Relaxed structures: TiRh

Films of TiRh with (11-20) faces were cut to different thicknesses. Each has the bulk's composition, and bare surfaces. The in-plane lattice was held at the bulk's, and all atoms relaxed.

The (11-20) surface of TiRh (R-3m), 5.9 Å film, relaxed in PBEsol (GPAW):
8
Lattice="4.3561 -0.0008 0 -1.9663 4.6734 0 0 0 17.3902" pbc="T T F"
Ti -0.983 2.337 6.482
Rh 2.178 0 6.801
Rh 1.195 2.336 7.841
Ti 0 0 8
Ti -0.983 2.337 9.39
Rh 2.178 0 9.549
Rh 1.195 2.336 10.589
Ti 0 0 10.908

The (11-20) surface of TiRh (R-3m), 7.3 Å film, relaxed in PBEsol (GPAW):
10
Lattice="4.3561 -0.0008 0 -1.9663 4.6734 0 0 0 18.8537" pbc="T T F"
Ti -0.983 2.337 6.497
Rh 2.178 0 6.744
Ti 0 0 7.942
Rh 1.195 2.336 7.903
Rh 2.178 0 9.427
Ti -0.983 2.337 9.427
Ti 0 0 10.911
Rh 1.195 2.336 10.951
Rh 2.178 0 12.11
Ti -0.983 2.337 12.357

The (11-20) surface of TiRh (R-3m), 8.8 Å film, relaxed in PBEsol (GPAW):
12
Lattice="4.3561 -0.0008 0 -1.9663 4.6734 0 0 0 20.3171" pbc="T T F"
Ti -0.983 2.337 6.471
Rh 2.178 0 6.798
Rh 1.195 2.336 7.871
Ti 0 0 7.958
Ti -0.983 2.337 9.385
Rh 2.178 0 9.517
Rh 1.195 2.336 10.8
Ti 0 0 10.932
Rh 2.178 0 12.446
Ti -0.983 2.337 12.359
Rh 1.195 2.336 13.52
Ti 0 0 13.846

The (11-20) surface of TiRh (R-3m), 10.2 Å film, relaxed in PBEsol (GPAW):
14
Lattice="4.3561 -0.0008 0 -1.9663 4.6734 0 0 0 21.7805" pbc="T T F"
Ti -0.983 2.337 6.488
Rh 2.178 0 6.77
Ti 0 0 7.93
Rh 1.195 2.336 7.901
Ti -0.983 2.337 9.386
Rh 2.178 0 9.474
Ti 0 0 10.89
Rh 1.195 2.336 10.89
Rh 2.178 0 12.306
Ti -0.983 2.337 12.395
Ti 0 0 13.85
Rh 1.195 2.336 13.879
Rh 2.178 0 15.011
Ti -0.983 2.337 15.292
